Orthorhombic In5AlN3Sb3 from first principles

In5AlN3Sb3 was modelled from In5AlAs3Sb3 (Amm2; itself made from InSb by substitution) by replacing As by N.

How was it computed?
Our DFT code relaxed the cell in PBEsol, with our DFT code's soft PAW datasets, plane waves to 420 eV, Gaussian smearing of 0.1 eV. That geometry also served for the hybrid HSE06 (our DFT code).

Computing times, on virtual CPUs of a shared AMD EPYC server
Method | k-points | One run
PBEsol (our DFT code) | 2×9×9 | 1.9 min on 1 CPU
r2SCAN (VASP) | 2×9×9 | not given
HSE06 (our DFT code) | 2×9×9 | 1.8 min on 8 CPUs
HSE03 (our DFT code) | 2×9×9 | 1.9 min on 8 CPUs
One run is the wall time to compute the 12-atom cell from scratch, at fixed geometry with those k-points, plus any analysis of its bands, orbitals and charges, which differs between methods.

An atom moved by 1.2 Å as the cell relaxed, so its bonds may not be those that it was built with. A machine-learned potential finds that this structure, once disturbed, distorts and gains at least 132 meV per atom. HSE06 tends to make a metal's bands too wide and its moments too large, so a GGA is often nearer to measurement. The density of states is a broadened average over interpolated bands, and can be 20% or more from the value at the Fermi level itself.

Where are the atoms?
The crystal is orthorhombic (Amm2). Its primitive cell in POSCAR format:
In5AlN3Sb3
1.0
15.7107 0 0
0 2.6505 2.9308
0 -2.6505 2.9308
Al N In Sb
1 3 5 3
Direct
0.5 0.1337 0.1337
0 0.4576 0.4576
0.8617 0.1019 0.1019
0.1383 0.1019 0.1019
0 0.0708 0.0708
0.3417 0.3524 0.3524
0.8647 0.4881 0.4881
0.1353 0.4881 0.4881
0.6583 0.3524 0.3524
0.5 0.6785 0.6785
0.2469 0.8874 0.8874
0.7531 0.8874 0.8874

What is known of its stability?
At 0 K, PBEsol finds it unstable, with imaginary vibration at the zone centre (down to 206i cm⁻¹). In PBEsol it is unstable against its elements.

What does the calculation predict?
Property | PBEsol | HSE06
Formation energy (eV/atom) | 0.318 | n/a
Volume per atom (Å³) | 20.34 | n/a
Density of states within 0.4 eV of E_F (states/eV per atom) | 0.31 | 0.25
Highest phonon at Γ (cm⁻¹) | 647 | n/a

It has no band gap in PBEsol. It has none in HSE06 or HSE03 either. BEEF-vdW in the program VASP disagrees on the volume per atom, giving 22.08 Å³. The machine-learned potential MACE-MPA-0 disagrees on the volume per atom, giving 21.80 Å³. PBEsol in the program VASP has no result, as its relaxation didn't settle in 14 steps.